Relaxed structures: HfTiSe2Te2

In HfTiSe2Te2, one Te atom in 8 (next to 1 Hf and 2 Ti) was replaced by Cl, As or Sb. All runs used one cell of 24 atoms, in which the atoms and the lattice relaxed.

Cl substituting for Te (next to 1 Hf and 2 Ti) in HfTiSe2Te2 (Pm), 1 in 8, relaxed in r2SCAN+D3(BJ) (VASP):
24
Lattice="-6.4347 0 -6.466 6.4421 0 -6.473 6.4384 -7.484 -0.0035" pbc="T T T"
Se 4.917 -5.613 -11.92
Te 1.733 -3.746 -10.873
Te 8.193 -7.463 -10.79
Hf 6.306 -5.613 -9.749
Hf -0.116 -1.839 -9.676
Se 4.855 -3.739 -8.579
Se -1.584 -0.003 -8.575
Te 1.733 -5.613 -7.544
Cl 7.692 -5.613 -7.533
Te 1.717 -1.856 -7.497
Ti -0.041 -3.769 -6.504
Ti 6.31 -3.647 -6.396
Ti -0.129 -0.095 -6.393
Se 4.906 -5.613 -5.476
Se -1.534 -1.881 -5.444
Se 4.904 -1.861 -5.448
Te 8.167 -7.48 -4.407
Te 1.751 -3.763 -4.317
Hf 6.29 -5.613 -3.271
Hf -0.119 -1.903 -3.207
Se 4.863 -7.48 -2.09
Se 4.863 -3.746 -2.09
Te 1.714 -1.886 -1.027
Ti 6.394 -7.457 -0.038

Cl substituting for Te (next to 1 Hf and 2 Ti) in HfTiSe2Te2 (Pm), 1 in 8, relaxed in rev-vdW-DF2 (VASP):
24
Lattice="-6.4114 0 -6.4282 6.4182 0 -6.4347 6.4148 -7.4313 -0.0032" pbc="T T T"
Se 4.862 -5.573 -11.859
Te 1.771 -3.719 -10.803
Te 8.202 -7.411 -10.733
Hf 6.284 -5.573 -9.696
Hf -0.114 -1.826 -9.622
Se 4.801 -3.715 -8.521
Se -1.614 -0.001 -8.518
Te 1.759 -5.573 -7.492
Cl 7.689 -5.573 -7.477
Te 1.746 -1.844 -7.45
Ti -0.053 -3.734 -6.472
Ti 6.293 -3.635 -6.362
Ti -0.122 -0.08 -6.359
Se 4.85 -5.573 -5.441
Se -1.561 -1.865 -5.417
Se 4.854 -1.851 -5.42
Te 8.182 -7.428 -4.374
Te 1.784 -3.736 -4.298
Hf 6.273 -5.573 -3.244
Hf -0.118 -1.889 -3.191
Se 4.801 -7.429 -2.077
Se 4.801 -3.718 -2.077
Te 1.743 -1.872 -1.019
Ti 6.359 -7.413 -0.044

As substituting for Te (next to 1 Hf and 2 Ti) in HfTiSe2Te2 (Pm), 1 in 8, relaxed in r2SCAN+D3(BJ) (VASP):
24
Lattice="-6.4337 0 -6.4507 6.4295 0 -6.4466 6.4316 -7.4687 0.0021" pbc="T T T"
Se 4.902 -5.602 -11.862
Te 8.162 -7.467 -10.772
Te 1.734 -3.748 -10.8
Hf -0.157 -1.876 -9.686
Hf 6.301 -5.602 -9.604
Se 4.815 -3.713 -8.556
Se -1.617 -0.021 -8.558
Te 1.688 -5.602 -7.463
As 7.898 -5.602 -7.468
Te 1.689 -1.845 -7.482
Ti 6.368 -7.358 -6.505
Ti 6.368 -3.845 -6.505
Ti -0.123 -3.718 -6.425
Ti 6.309 -0.016 -6.423
Se 4.911 -1.889 -5.45
Se -1.52 -1.845 -5.452
Se 4.869 -5.602 -5.405
Te 8.168 -7.455 -4.349
Te 1.733 -3.736 -4.326
Hf 6.288 -5.602 -3.221
Hf -0.155 -1.858 -3.237
Se 4.835 -7.462 -2.079
Se 4.835 -3.741 -2.079
Te 1.691 -1.889 -1.033

As substituting for Te (next to 1 Hf and 2 Ti) in HfTiSe2Te2 (Pm), 1 in 8, relaxed in rev-vdW-DF2 (VASP):
24
Lattice="-6.3857 0 -6.4212 6.3818 0 -6.4174 6.3837 -7.4282 0.0019" pbc="T T T"
Se 4.826 -5.571 -11.811
Te 1.762 -3.728 -10.754
Te 8.144 -7.427 -10.725
Hf 6.259 -5.571 -9.564
Hf -0.154 -1.866 -9.638
Se 4.736 -3.695 -8.514
Se -1.647 -0.019 -8.516
Te 1.714 -5.571 -7.43
As 7.895 -5.571 -7.43
Te 1.714 -1.833 -7.445
Ti 6.315 -7.324 -6.474
Ti 6.315 -3.819 -6.474
Ti -0.122 -3.7 -6.398
Ti 6.262 -0.014 -6.396
Se 4.796 -5.571 -5.386
Se 4.839 -1.883 -5.43
Se -1.545 -1.831 -5.432
Te 8.148 -7.415 -4.333
Te 1.762 -3.715 -4.307
Hf 6.241 -5.571 -3.206
Hf -0.152 -1.848 -3.219
Se 4.753 -7.42 -2.064
Se 4.753 -3.722 -2.064
Te 1.716 -1.881 -1.026

Sb substituting for Te (next to 1 Hf and 2 Ti) in HfTiSe2Te2 (Pm), 1 in 8, relaxed in r2SCAN+D3(BJ) (VASP):
24
Lattice="-6.472 0 -6.4579 6.4713 0 -6.4566 6.4717 -7.4784 0.0006" pbc="T T T"
Se 4.931 -5.609 -11.904
Te 8.195 -7.471 -10.768
Te 1.723 -3.755 -10.828
Hf 6.289 -5.609 -9.678
Hf -0.156 -1.883 -9.697
Se 4.853 -3.724 -8.567
Se -1.619 -0.016 -8.567
Te 1.692 -5.609 -7.481
Sb 8.227 -5.609 -7.471
Te 1.689 -1.85 -7.493
Ti 6.338 -7.443 -6.48
Ti 6.338 -3.774 -6.48
Ti -0.107 -3.731 -6.44
Ti 6.365 -0.008 -6.439
Se 4.911 -5.609 -5.431
Se -1.542 -1.872 -5.446
Se 4.93 -1.868 -5.445
Te 8.195 -7.462 -4.371
Te 1.724 -3.746 -4.311
Hf 6.326 -5.609 -3.224
Hf -0.156 -1.856 -3.24
Se 4.879 -7.471 -2.084
Se 4.879 -3.746 -2.084
Te 1.689 -1.89 -1.035

Sb substituting for Te (next to 1 Hf and 2 Ti) in HfTiSe2Te2 (Pm), 1 in 8, relaxed in rev-vdW-DF2 (VASP):
24
Lattice="-6.4437 0 -6.4167 6.4551 0 -6.4276 6.4494 -7.4072 -0.0054" pbc="T T T"
Se 4.884 -5.555 -11.848
Te 1.768 -3.719 -10.778
Te 8.22 -7.4 -10.717
Hf 6.282 -5.555 -9.638
Hf -0.145 -1.864 -9.639
Se 4.802 -3.69 -8.521
Se -1.647 -0.014 -8.516
Te 1.731 -1.832 -7.451
Te 1.734 -5.555 -7.445
Sb 8.256 -5.555 -7.433
Ti 6.311 -7.39 -6.443
Ti -0.097 -3.702 -6.41
Ti 6.311 -3.721 -6.443
Ti 6.352 -0.002 -6.415
Se 4.863 -5.555 -5.414
Se -1.571 -1.852 -5.419
Se 4.878 -1.851 -5.425
Te 8.212 -7.392 -4.361
Te 1.765 -3.71 -4.289
Hf 6.308 -5.555 -3.214
Hf -0.15 -1.84 -3.217
Se 4.818 -7.397 -2.072
Se 4.818 -3.714 -2.072
Te 1.725 -1.872 -1.029
